Orthorhombic Mn2Fe3Sn3 from first principles

Mn2Fe3Sn3 was derived from Mn2Fe3Ga3 (Pmmm) by replacing Ga by Sn.

r2SCAN: meta-GGA DFT (VASP), gave the structure
PBEsol: plane-wave DFT (VASP), relaxed for itself
MACE-MPA-0: machine-learned potential, relaxed for itself

Computing times, on virtual CPUs of a shared Intel Xeon server
Method | k-points | One run
r2SCAN (VASP) | 11×10×5 | not given
r2SCAN (GPAW) | 11×10×5 | 11 min on 8 CPUs
PBEsol (VASP) | 11×10×5 | not given
rMS-RPBEl (VASP) | 11×10×5 | not given
MACE-MPA-0 | n/a | under 1 s on 1 CPU
PBEsol+DMFT (w2dynamics) | 10×10×4 | not given
One run is the wall time to compute the 8-atom cell from scratch, at fixed geometry with those k-points, plus any analysis of its bands, orbitals and charges, which differs between methods. DMFT's k-points and times are for primitive cells, which can have fewer atoms, and one run covers its bands and all the iterations of its loop.

r2SCAN tends to overstate a metal's moments. The formation energy's elemental references include antiferromagnetic fcc Mn. The density of states is a broadened average over interpolated bands, and can be 20% or more from the value at the Fermi level itself. Bulk Mn2Fe3Sn3 was computed with parallel spins. At its relaxed geometry under PBEsol, one antiparallel start ends about 100 meV per magnetic atom higher, and no other order was tried. That test may not hold for r2SCAN, which finds much larger moments.

The crystal is orthorhombic (Pmmm). Its primitive cell in extended XYZ format, in Å:
8
Lattice="3.9936 0 0 0 3.975 0 0 0 8.2208" pbc="T T T"
Mn 0 0 1.923
Mn 0 0 6.298
Fe 1.997 0 0
Fe 0 1.987 0
Fe 0 1.987 4.11
Sn 1.997 0 4.11
Sn 1.997 1.987 1.837
Sn 1.997 1.987 6.384

Property | Method and value
Formation energy (eV/atom) | r2SCAN gives 0.136, PBEsol gives 0.176, MACE-MPA-0 gives 0.166
Spin moment per atom (μB) | r2SCAN gives 1.86, PBEsol gives 1.32
Volume per atom (Å³) | r2SCAN gives 16.31, PBEsol gives 14.65, MACE-MPA-0 gives 15.70
Bulk modulus (GPa) | MACE-MPA-0 gives 96
Density of states at E_F (states/eV per atom) | r2SCAN gives 0.52, PBEsol gives 0.88

It has no band gap in r2SCAN, and the states at the Fermi level are mainly Fe d and Mn d. OFR2 in the program VASP has no result, as it failed a test of convergence. Dynamical mean-field theory (PBEsol+DMFT in w2dynamics; U = 6.6 eV and J = 0.82 eV on Fe d; U = 6 eV and J = 0.76 eV on Mn d) describes the paramagnet at 600 K. Such results depend on U and J. The paramagnet is a bad metal, in which d electrons of Mn and Fe scatter too strongly to form quasiparticles, so it has no mass enhancement. It has unscreened d moments of up to 3.4 μB.

At 0 K, MACE-MPA-0 finds it unstable, with imaginary vibration in a supercell of 32 atoms (down to 33i cm⁻¹). In r2SCAN it is unstable against its elements.